Computed properties of Ca2TiSiO6 (P4/mmm)

Ca2TiSiO6 was modelled from Ca2TiSiO6 (Fm-3m) by rearranging the Si and Ti atoms into a pattern of space group P4/mmm.

Structure relaxed by PBE in the program VASP. Also run on that structure: r2SCAN (GPAW). Relaxed separately: the machine-learned potential MACE-MPA-0.

Computing times, on virtual CPUs of a shared server
Method | k-points | One run
PBE (VASP) | 5×5×6 | not given
r2SCAN (GPAW) | 5×5×6 | 19 min on 2 CPUs
MACE-MPA-0 | n/a | under 1 s on 1 CPU
One run is the wall time to compute the 10-atom cell from scratch, at fixed geometry with those k-points, plus any analysis of its bands, orbitals and charges, which differs between methods.

A machine-learned potential finds that this structure, once disturbed, distorts and gains at least 15 meV per atom.

Property | Method and value
Band gap (eV) | PBE gives 2.19, r2SCAN gives 2.59
Formation energy (eV/atom) | PBE gives −2.971, MACE-MPA-0 gives −3.111
Volume per atom (Å³) | PBE gives 10.54, MACE-MPA-0 gives 10.51
Bulk modulus (GPa) | MACE-MPA-0 gives 194
Harmonic-mean electron mass (m_e) | PBE gives 1.003
Highest TO phonon at Γ (cm⁻¹) | PBE gives 842, MACE-MPA-0 gives 824

In PBE the gap is indirect; the valence edge is mainly O p; the conduction edge is mainly Ti d.

At 0 K, PBE finds it unstable, with imaginary vibration at the zone centre (down to 139i cm⁻¹).

The crystal is tetragonal, P4/mmm (No. 123), with a = 5.257 Å, c = 3.813 Å. Its sites are O 4j (0.238, 0.238, 0), 1b (0, 0, 1/2), 1d (1/2, 1/2, 1/2); Si 1a (0, 0, 0); Ti 1c (1/2, 1/2, 0); Ca 2e (0, 1/2, 1/2). Ti has 6 O at 1.91 to 1.95 Å; Si has 6 O at 1.77 to 1.91 Å.